Orthorhombic Ta2GeC from first principles

Ta2GeC was derived from TiSi (Pmm2) by replacing 50% of the Si by Ge in an ordered pattern, then replacing Ti by Ta, then replacing Si by C.

How was it computed?
VASP relaxed the cell in r2SCAN, with PBE PAW potentials (C, Ge_d, Ta_pv), a 520 eV cutoff, Gaussian smearing of 0.1 eV. A copy was also relaxed with PBE (VASP) and the machine-learned potential PET-OMAD-S.

Computing times, on virtual CPUs of a shared server
Method | k-points | One run
r2SCAN (VASP) | 11×11×11 | 4.9 min on 2 CPUs
PBE (VASP) | 11×11×11 | 4.3 min on 1 CPU
PET-OMAD-S | n/a | under 1 s on 1 CPU
One run is the wall time to compute the 4-atom cell from scratch, at fixed geometry with those k-points, plus any analysis of its bands, orbitals and charges, which differs between methods.

The cell's proportions changed by 34% as it relaxed. The density of states is a broadened average over interpolated bands, and can be 20% or more from the value at the Fermi level itself. The formation energy's elemental references include diamond-cubic C. The Fermi velocity is from interpolated bands, which at times puts it 10 to 20% too low.

Where are the atoms?
The crystal is orthorhombic, Immm (No. 71), with a = 2.988 Å, b = 5.335 Å, c = 7.588 Å. Its sites are Ge 2b (1/2, 0, 0); C 2d (0, 1/2, 0); Ta 4i (0, 0, 0.309).

What is known of its stability?
At 0 K, PET-OMAD-S finds no imaginary vibration in a supercell of 64 atoms.

What does the calculation predict?
Property | r2SCAN | PBE | PET-OMAD-S
Formation energy (eV/atom) | −0.203 | −0.185 | −0.166
Volume per atom (Å³) | 15.12 | 15.27 | 14.63
Bulk modulus (GPa) | n/a | n/a | 178
Density of states at E_F (states/eV per atom) | 0.24 | 0.29 | n/a
Mean Fermi velocity (10⁵ m/s) | 5.4 | 4.9 | n/a

It has no band gap in r2SCAN, and the states at the Fermi level are mainly Ta d.